Relaxed structures: CaTiSeO6

The Ti and Se atoms of CaTiSeO6 were arranged in different patterns on the sites that they share. All patterns used one cell of 18 atoms with 4 of these sites, and the atoms and the lattice relaxed.

CaTiSeO6 (P-31c), relaxed in PBEsol (Quantum ESPRESSO):
{"group": "P-31c", "cell": {"a": 5.0, "c": 9.924}, "sites": [["Ca", "2b", 0, 0, 0], ["O", "12i", 0.0221, 0.3868, 0.854], ["Se", "2d", "1/3", "2/3", 0.75], ["Ti", "2c", "1/3", "2/3", 0.25]]}

CaTiSeO6 (P-31m), spin-polarized, unstable to distortion according to a learned potential, relaxed in PBEsol (Quantum ESPRESSO):
{"group": "P-31m", "cell": {"a": 5.061, "c": 10.174}, "sites": [["Ca", "2e", 0, 0, 0.2214], ["O", "6k", 0, 0.3733, 0.1081], ["O", "6k", 0, 0.3804, 0.6018], ["Se", "2d", "1/3", "2/3", 0.5], ["Ti", "2c", "1/3", "2/3", 0]]}
